Relaxed structures: Al4BAs5

In Al4BAs5, every As atom was replaced by P or Sb. Each began in the structure of Al4BAs5, and the atoms and the lattice relaxed within its symmetry.

Al4BAs5 (R3m), relaxed in optB88-vdW (VASP):
{"group": "R3m", "cell": {"a": 3.935, "c": 48.485}, "sites": [["Al", "3a", 0, 0, 0.2036], ["Al", "3a", 0, 0, 0.3988], ["Al", "3a", 0, 0, 0.8012], ["Al", "3a", 0, 0, 0.9963], ["As", "3a", 0, 0, 0.0472], ["As", "3a", 0, 0, 0.2548], ["As", "3a", 0, 0, 0.4496], ["As", "3a", 0, 0, 0.6448], ["As", "3a", 0, 0, 0.8521], ["B", "3a", 0, 0, 0.6016]]}

Al4BAs5 (R3m), relaxed in rev-vdW-DF2 (CP2K):
{"group": "R3m", "cell": {"a": 3.936, "c": 48.5}, "sites": [["Al", "3a", 0, 0, 0.2036], ["Al", "3a", 0, 0, 0.3988], ["Al", "3a", 0, 0, 0.8012], ["Al", "3a", 0, 0, 0.9963], ["As", "3a", 0, 0, 0.0472], ["As", "3a", 0, 0, 0.2548], ["As", "3a", 0, 0, 0.4497], ["As", "3a", 0, 0, 0.6448], ["As", "3a", 0, 0, 0.8521], ["B", "3a", 0, 0, 0.6016]]}

Al4BP5 (R3m), relaxed in rev-vdW-DF2 (CP2K):
{"group": "R3m", "cell": {"a": 3.767, "c": 46.521}, "sites": [["Al", "3a", 0, 0, 0.204], ["Al", "3a", 0, 0, 0.3987], ["Al", "3a", 0, 0, 0.8014], ["Al", "3a", 0, 0, 0.996], ["B", "3a", 0, 0, 0.6017], ["P", "3a", 0, 0, 0.0469], ["P", "3a", 0, 0, 0.2551], ["P", "3a", 0, 0, 0.4496], ["P", "3a", 0, 0, 0.6442], ["P", "3a", 0, 0, 0.8523]]}

Al4BSb5 (R3m), relaxed in optB88-vdW (VASP):
{"group": "R3m", "cell": {"a": 4.278, "c": 52.79}, "sites": [["Al", "3a", 0, 0, 0.0036], ["Al", "3a", 0, 0, 0.1987], ["Al", "3a", 0, 0, 0.6011], ["Al", "3a", 0, 0, 0.7963], ["B", "3a", 0, 0, 0.3989], ["Sb", "3a", 0, 0, 0.1479], ["Sb", "3a", 0, 0, 0.3552], ["Sb", "3a", 0, 0, 0.5503], ["Sb", "3a", 0, 0, 0.7453], ["Sb", "3a", 0, 0, 0.9527]]}

Al4BSb5 (R3m), relaxed in rev-vdW-DF2 (CP2K):
{"group": "R3m", "cell": {"a": 4.286, "c": 52.85}, "sites": [["Al", "3a", 0, 0, 0.2036], ["Al", "3a", 0, 0, 0.3989], ["Al", "3a", 0, 0, 0.8012], ["Al", "3a", 0, 0, 0.9964], ["B", "3a", 0, 0, 0.6011], ["Sb", "3a", 0, 0, 0.0473], ["Sb", "3a", 0, 0, 0.2546], ["Sb", "3a", 0, 0, 0.4497], ["Sb", "3a", 0, 0, 0.6449], ["Sb", "3a", 0, 0, 0.8521]]}

Al4BP5 (R3m), held on the lattice of Al4BAs5, relaxed in rev-vdW-DF2 (CP2K):
{"group": "R3m", "cell": {"a": 3.936, "c": 48.5}, "sites": [["Al", "3a", 0, 0, 0.0043], ["Al", "3a", 0, 0, 0.1989], ["Al", "3a", 0, 0, 0.6016], ["Al", "3a", 0, 0, 0.7963], ["B", "3a", 0, 0, 0.3974], ["P", "3a", 0, 0, 0.1476], ["P", "3a", 0, 0, 0.3557], ["P", "3a", 0, 0, 0.5503], ["P", "3a", 0, 0, 0.7449], ["P", "3a", 0, 0, 0.953]]}
